Tetragonal Ag2AlGaSe4 from first principles

This crystal was built from AgAlTe2 (I-42d) by replacing 50% of the Al by Ga in an ordered pattern, then replacing Te by Se.

We optimised the atoms and lattice with plane-wave PBE in VASP, keeping the symmetry. We then ran the hybrid PBE0@PBE (GPAW) on the result. For comparison we relaxed it with the machine-learned potential PET-OMAD-S+D3(BJ) and r2SCAN (our DFT code).

Computing times, on virtual CPUs of a shared Intel Xeon (Granite Rapids) server
Method | k-points | One run
PBE (VASP) | 5×5×5 | not given
r2SCAN (our DFT code) | 5×5×5 | 37 s on 1 CPU
PBE0@PBE (GPAW) | 3×3×3 | not given
PET-OMAD-S+D3(BJ) | n/a | under 1 s on 1 CPU
One run is the wall time to compute the 8-atom cell from scratch, at fixed geometry with those k-points, plus any analysis of its bands, orbitals and charges, which differs between methods.

The crystal is tetragonal (I-4). Its primitive cell in extended XYZ format, in Å:
8
Lattice="-3.0196 3.0196 5.5942 3.0196 -3.0196 5.5942 3.0196 3.0196 -5.5942" pbc="T T T"
Ga 0 0 5.594
Al 3.02 0 2.797
Ag 0 0 0
Ag 0 3.02 2.797
Se 1.498 1.702 -1.414
Se -1.318 1.522 7.008
Se 4.338 1.498 1.414
Se 1.522 1.318 4.18

Al has 4 Se at 2.43 Å; Ga has 4 Se at 2.46 Å; Ag has 4 Se at 2.67 Å.

At 0 K, PBE finds no imaginary vibration at the zone centre, though local-orbital PBEsol in the program SIESTA finds a vibration that is very soft or unstable.

Property | PBE | PBE0@PBE | PET-OMAD-S+D3(BJ) | r2SCAN
Band gap (eV) | 0.65 | 2.30 | n/a | 1.30
Formation energy (eV/atom) | −0.537 | n/a | −0.413 | −0.641
Volume per atom (Å³) | 25.50 | n/a | 23.39 | 24.74
Bulk modulus (GPa) | 52 | n/a | n/a | 58
Harmonic-mean electron mass (m_e) | 0.089 | n/a | n/a | 0.135
Harmonic-mean hole mass (m_e) | 0.24 | n/a | n/a | 0.38

In PBE the gap is direct; the valence edge is mainly Se p and Ag d; the conduction edge is mainly Se s and Ag s.